Relaxed structures: WMo3S4Se4

In WMo3S4Se4, one Se atom in 8 (next to 3 Mo) was replaced by P, Te or Bi. All runs used one cell of 24 atoms, in which the atoms and the lattice relaxed.

WMo3S4Se4 (Pmm2), relaxed in r2SCAN+rVV10+SOC:
{"group": "Pmm2", "cell": {"a": 3.237, "b": 12.827, "c": 5.602}, "sites": [["Mo", "1b", 0, 0.5, 0.8355], ["Mo", "1c", 0.5, 0, 0.6546], ["Mo", "1d", 0.5, 0.5, 0.3468], ["S", "2h", 0.5, 0.1203, 0.3248], ["S", "2h", 0.5, 0.3798, 0.6746], ["Se", "2g", 0, 0.1309, 0.8261], ["Se", "2g", 0, 0.3695, 0.1743], ["W", "1a", 0, 0, 0.1635]]}

P substituting for Se (next to 3 Mo) in WMo3S4Se4 (Pmm2), 1 in 8, relaxed in r2SCAN+rVV10:
24
Lattice="-3.2418 -0.017 -5.6142 3.2418 -0.017 -5.6142 0 -12.5777 -0.0441" pbc="T T T"
Se 0 -7.96 -10.284
P 0 -4.766 -10.301
W 0 -0.064 -10.291
S -1.606 -7.791 -7.468
S 1.606 -7.791 -7.468
S -1.625 -4.726 -7.487
S 1.625 -4.726 -7.487
Mo -1.623 -0.065 -7.538
Mo 1.623 -0.065 -7.538
Se 0 -10.963 -6.623
Mo 0 -6.243 -6.578
Se 0 -1.727 -6.571
Se 0 -7.912 -4.683
Se 0 -4.587 -4.675
W 0 -0.056 -4.676
S -1.618 -11.086 -3.82
S 1.618 -11.086 -3.82
S -1.628 -1.589 -3.772
S 1.628 -1.589 -3.772
Mo -1.636 -6.246 -3.715
Mo 1.636 -6.246 -3.715
Se 0 -10.942 -1.011
Mo 0 -6.239 -0.949
Se 0 -1.718 -0.941

P substituting for Se (next to 3 Mo) in WMo3S4Se4 (Pmm2), 1 in 8, relaxed in rVV10:
24
Lattice="-3.2882 -0.0181 -5.6918 3.2882 -0.0181 -5.6918 0 -12.6332 -0.047" pbc="T T T"
Se 0 -8.027 -10.415
P 0 -4.781 -10.432
W 0 -0.059 -10.445
Mo -1.646 -0.061 -7.655
Mo 1.646 -0.061 -7.655
S -1.63 -7.844 -7.56
S 1.63 -7.844 -7.56
S -1.648 -4.74 -7.579
S 1.648 -4.74 -7.579
Se 0 -10.983 -6.731
Mo 0 -6.277 -6.658
Se 0 -1.754 -6.675
W 0 -0.051 -4.752
Se 0 -7.976 -4.735
Se 0 -4.591 -4.728
S -1.641 -11.116 -3.888
S 1.641 -11.116 -3.888
Mo -1.661 -6.279 -3.754
Mo 1.661 -6.279 -3.754
S -1.652 -1.605 -3.837
S 1.652 -1.605 -3.837
Se 0 -10.96 -1.041
Mo 0 -6.271 -0.95
Se 0 -1.744 -0.966

Te substituting for Se (next to 3 Mo) in WMo3S4Se4 (Pmm2), 1 in 8, relaxed in r2SCAN+rVV10:
24
Lattice="-3.2493 0.0177 -5.6209 3.2493 0.0177 -5.6209 0 -12.9723 0.0461" pbc="T T T"
W 0 -12.909 -10.292
Se 0 -8.152 -10.227
Te 0 -4.611 -10.216
Mo -1.623 -12.915 -7.533
Mo 1.623 -12.915 -7.533
S -1.619 -8.061 -7.412
S 1.619 -8.061 -7.412
S -1.625 -4.977 -7.404
S 1.625 -4.977 -7.404
Se 0 -11.243 -6.564
Se 0 -1.626 -6.618
Mo 0 -6.517 -6.507
W 0 -12.921 -4.672
Se 0 -8.2 -4.614
Se 0 -4.85 -4.6
S -1.626 -11.387 -3.761
S 1.626 -11.387 -3.761
S -1.62 -1.49 -3.815
S 1.62 -1.49 -3.815
Mo -1.609 -6.531 -3.622
Mo 1.609 -6.531 -3.622
Se 0 -1.636 -1.006
Se 0 -11.262 -0.942
Mo 0 -6.54 -0.902

Te substituting for Se (next to 3 Mo) in WMo3S4Se4 (Pmm2), 1 in 8, relaxed in rVV10:
24
Lattice="-3.2967 0.0193 -5.7007 3.2967 0.0193 -5.7007 0 -12.9755 0.0506" pbc="T T T"
W 0 -12.91 -10.445
Se 0 -8.179 -10.358
Te 0 -4.577 -10.346
Mo -1.646 -12.917 -7.649
Mo 1.646 -12.917 -7.649
S -1.643 -8.08 -7.503
S 1.643 -8.08 -7.503
S -1.649 -4.955 -7.495
S 1.649 -4.955 -7.495
Se 0 -11.214 -6.667
Se 0 -1.656 -6.725
Mo 0 -6.515 -6.588
W 0 -12.923 -4.746
Se 0 -8.229 -4.665
Se 0 -4.819 -4.651
S -1.643 -1.511 -3.882
S 1.643 -1.511 -3.882
S -1.65 -11.368 -3.823
S 1.65 -11.368 -3.823
Mo -1.633 -6.531 -3.658
Mo 1.633 -6.531 -3.658
Se 0 -11.236 -0.964
Se 0 -1.669 -1.034
Mo 0 -6.541 -0.903

Te substituting for Se (next to 3 Mo) in WMo3S4Se4 (Pmm2), 1 in 8, relaxed in r2SCAN+rVV10+SOC:
24
Lattice="-3.2493 0.017 -5.621 3.2493 0.017 -5.621 0 -12.9695 0.0446" pbc="T T T"
W 0 -12.908 -10.295
Se 0 -8.151 -10.227
Te 0 -4.609 -10.217
Mo -1.623 -12.913 -7.535
Mo 1.623 -12.913 -7.535
S -1.619 -8.06 -7.412
S 1.619 -8.06 -7.412
S -1.625 -4.976 -7.405
S 1.625 -4.976 -7.405
Se 0 -11.24 -6.567
Se 0 -1.626 -6.619
Mo 0 -6.516 -6.507
W 0 -12.919 -4.675
Se 0 -8.199 -4.613
Se 0 -4.849 -4.6
S -1.626 -11.385 -3.764
S 1.626 -11.385 -3.764
S -1.62 -1.491 -3.816
S 1.62 -1.491 -3.816
Mo -1.609 -6.53 -3.622
Mo 1.609 -6.53 -3.622
Se 0 -1.638 -1.006
Se 0 -11.259 -0.944
Mo 0 -6.538 -0.903

Bi substituting for Se (next to 3 Mo) in WMo3S4Se4 (Pmm2), 1 in 8, spin-polarized, relaxed in r2SCAN+rVV10:
24
Lattice="-3.2369 0.0277 -5.6125 3.2369 0.0277 -5.6125 0 -13.1087 0.0743" pbc="T T T"
W 0 -13.004 -10.265
Se 0 -8.263 -10.185
Bi 0 -4.449 -10.174
Mo -1.616 -13.014 -7.508
Mo 1.616 -13.014 -7.508
S -1.617 -8.157 -7.374
S 1.617 -8.157 -7.374
S -1.612 -5.072 -7.359
S 1.612 -5.072 -7.359
Se 0 -1.597 -6.626
Se 0 -11.338 -6.54
Mo 0 -6.612 -6.477
W 0 -13.023 -4.656
Se 0 -8.294 -4.572
Se 0 -4.959 -4.571
S -1.612 -1.46 -3.827
S 1.612 -1.46 -3.827
S -1.62 -11.49 -3.739
S 1.62 -11.49 -3.739
Mo -1.634 -6.644 -3.59
Mo 1.634 -6.644 -3.59
Se 0 -1.617 -1.024
Se 0 -11.37 -0.925
Mo 0 -6.654 -0.85

Bi substituting for Se (next to 3 Mo) in WMo3S4Se4 (Pmm2), 1 in 8, spin-polarized, relaxed in rVV10:
24
Lattice="-3.2867 0.0266 -5.6897 3.2867 0.0266 -5.6897 0 -13.1123 0.0726" pbc="T T T"
W 0 -13.008 -10.412
Se 0 -8.297 -10.322
Bi 0 -4.42 -10.305
Mo -1.64 -13.018 -7.618
Mo 1.64 -13.018 -7.618
S -1.641 -8.181 -7.473
S 1.641 -8.181 -7.473
S -1.638 -5.059 -7.458
S 1.638 -5.059 -7.458
Se 0 -1.63 -6.721
Se 0 -11.31 -6.637
Mo 0 -6.615 -6.56
W 0 -13.026 -4.725
Se 0 -8.332 -4.635
Se 0 -4.924 -4.632
S -1.636 -1.48 -3.882
S 1.636 -1.48 -3.882
S -1.645 -11.472 -3.798
S 1.645 -11.472 -3.798
Mo -1.653 -6.649 -3.641
Mo 1.653 -6.649 -3.641
Se 0 -1.648 -1.043
Se 0 -11.342 -0.946
Mo 0 -6.662 -0.86
